Relaxed structures: ZnGeH6

In ZnGeH6, every Zn atom was replaced by Mg, Ca or Hg. Each began in the structure of ZnGeH6, and the atoms and the lattice relaxed within its symmetry.

ZnGeH6 (R-3), relaxed in LDA (VASP):
{"group": "R-3", "cell": {"a": 4.831, "c": 11.834}, "sites": [["Ge", "3b", 0, 0, 0.5], ["H", "18f", 0.0028, 0.5011, 0.2493], ["Zn", "3a", 0, 0, 0]]}

ZnGeH6 (R-3), relaxed in r2SCAN+D3(BJ) (VASP):
{"group": "R-3", "cell": {"a": 4.837, "c": 11.848}, "sites": [["Ge", "3b", 0, 0, 0.5], ["H", "18f", 0.0068, 0.5031, 0.2483], ["Zn", "3a", 0, 0, 0]]}

ZnGeH6 (R-3), relaxed in rMS-RPBEl (VASP):
{"group": "R-3", "cell": {"a": 4.909, "c": 12.028}, "sites": [["Ge", "3b", 0, 0, 0.5], ["H", "18f", 0.0099, 0.5066, 0.2475], ["Zn", "3a", 0, 0, 0]]}

ZnGeH6 (R-3), relaxed in WC (SIESTA):
{"group": "R-3", "cell": {"a": 4.91, "c": 12.028}, "sites": [["Ge", "3b", 0, 0, 0.5], ["H", "18f", 0.0044, 0.5053, 0.2489], ["Zn", "3a", 0, 0, 0]]}

MgGeH6 (R-3), relaxed in r2SCAN+D3(BJ) (VASP):
{"group": "R-3", "cell": {"a": 4.467, "c": 12.281}, "sites": [["Ge", "3b", 0, 0, 0.5], ["H", "18f", 0.0029, 0.3069, 0.4227], ["Mg", "3a", 0, 0, 0]]}

MgGeH6 (R-3), relaxed in rMS-RPBEl (VASP):
{"group": "R-3", "cell": {"a": 4.747, "c": 12.475}, "sites": [["Ge", "3b", 0, 0, 0.5], ["H", "18f", 0.0306, 0.6328, 0.2434], ["Mg", "3a", 0, 0, 0]]}

MgGeH6 (R-3), relaxed in WC (SIESTA):
{"group": "R-3", "cell": {"a": 4.426, "c": 12.351}, "sites": [["Ge", "3b", 0, 0, 0.5], ["H", "18f", 0.0038, 0.3666, 0.0888], ["Mg", "3a", 0, 0, 0]]}

CaGeH6 (R-3), unstable to distortion according to a learned potential, relaxed in PBEsol (GPAW):
{"group": "R-3", "cell": {"a": 4.54, "c": 12.745}, "sites": [["Ca", "3a", 0, 0, 0], ["Ge", "3b", 0, 0, 0.5], ["H", "18f", 0.0075, 0.58, 0.9098]]}

CaGeH6 (R-3), unstable to distortion according to a learned potential, relaxed in r2SCAN+D3(BJ) (VASP):
{"group": "R-3", "cell": {"a": 4.597, "c": 12.908}, "sites": [["Ca", "3a", 0, 0, 0], ["Ge", "3b", 0, 0, 0.5], ["H", "18f", 0.0066, 0.4137, 0.0923]]}

CaGeH6 (R-3), unstable to distortion according to a learned potential, relaxed in rMS-RPBEl (VASP):
{"group": "R-3", "cell": {"a": 4.863, "c": 13.33}, "sites": [["Ca", "3a", 0, 0, 0], ["Ge", "3b", 0, 0, 0.5], ["H", "18f", 0.0354, 0.6295, 0.0945]]}

CaGeH6 (R-3), unstable to distortion according to a learned potential, relaxed in WC (SIESTA):
{"group": "R-3", "cell": {"a": 4.536, "c": 12.761}, "sites": [["Ca", "3a", 0, 0, 0], ["Ge", "3b", 0, 0, 0.5], ["H", "18f", 0.0087, 0.5822, 0.9099]]}

HgGeH6 (Fm-3m), unstable to distortion according to a learned potential, relaxed in LDA (VASP):
{"group": "Fm-3m", "cell": {"a": 7.2}, "sites": [["Ge", "4b", 0, 0, 0.5], ["H", "24e", 0, 0, 0.2621], ["Hg", "4a", 0, 0, 0]]}

HgGeH6 (Fm-3m), unstable to distortion according to a learned potential, relaxed in r2SCAN+D3(BJ) (VASP):
{"group": "Fm-3m", "cell": {"a": 7.23}, "sites": [["Ge", "4b", 0, 0, 0.5], ["H", "24e", 0, 0, 0.265], ["Hg", "4a", 0, 0, 0]]}

HgGeH6 (Fm-3m), unstable to distortion according to a learned potential, relaxed in rMS-RPBEl (VASP):
{"group": "Fm-3m", "cell": {"a": 7.312}, "sites": [["Ge", "4b", 0, 0, 0.5], ["H", "24e", 0, 0, 0.2667], ["Hg", "4a", 0, 0, 0]]}

HgGeH6 (Fm-3m), unstable to distortion according to a learned potential, relaxed in WC (SIESTA):
{"group": "Fm-3m", "cell": {"a": 7.293}, "sites": [["Ge", "4b", 0, 0, 0.5], ["H", "24e", 0, 0, 0.262], ["Hg", "4a", 0, 0, 0]]}
